Trigonal Au6Zn8Ga from first principles

The starting structure is a calculated one from the Alexandria database (agm003697862).

We optimised the atoms and lattice with plane-wave r2SCAN in our DFT code, keeping the symmetry. For comparison we relaxed it with PBEsol (our DFT code) and the machine-learned potential PET-OMAD-S.

Computing times, on virtual CPUs of a shared AMD EPYC server
Method | k-points | One run
r2SCAN (our DFT code) | 6×6×6 | 2.1 min on 1 CPU
r2SCAN (VASP) | 6×6×6 | not given
PBEsol (our DFT code) | 6×6×6 | 85 s on 1 CPU
r2SCAN+SOC (our DFT code) | 6×6×6 | 76 s on 4 CPUs
HSE06 (our DFT code) | 6×6×6 | 61 s on 16 CPUs
PET-OMAD-S | n/a | under 1 s on 1 CPU
One run is the wall time to compute the 15-atom cell from scratch, at fixed geometry with those k-points, plus any analysis of its bands, orbitals and charges, which differs between methods.

The density of states is a broadened average over interpolated bands, and can be 20% or more from the value at the Fermi level itself.

data_Au6Zn8Ga
_symmetry_space_group_name_H-M 'R-3'
_symmetry_Int_Tables_number 148
_cell_length_a 7.435
_cell_length_b 7.435
_cell_length_c 16.205
_cell_angle_alpha 90
_cell_angle_beta 90
_cell_angle_gamma 120
loop_
_atom_site_label
_atom_site_fract_x
_atom_site_fract_y
_atom_site_fract_z
Zn1 0 0 0.3331
Zn2 0.3384 0.0009 0.1203
Ga1 0 0 0
Au1 0.3335 0 0.2778

Property | Method and value
Formation energy (eV/atom) | r2SCAN gives −0.205, PBEsol gives −0.183, PET-OMAD-S gives −0.192
Volume per atom (Å³) | r2SCAN gives 17.24, PBEsol gives 16.96, PET-OMAD-S gives 16.96
Bulk modulus (GPa) | PBEsol gives 115, PET-OMAD-S gives 109
Density of states within 0.4 eV of E_F (states/eV per atom) | r2SCAN gives 0.25, PBEsol gives 0.26
Shear modulus (GPa) | PBEsol gives 27, PET-OMAD-S gives 28
Debye temperature from elasticity (K) | PBEsol gives 199, PET-OMAD-S gives 202
Highest phonon at Γ (cm⁻¹) | PBEsol gives 205, PET-OMAD-S gives 204

It has no band gap in r2SCAN. It has none in HSE06 either.

At 0 K, PBEsol finds no imaginary vibration at the zone centre.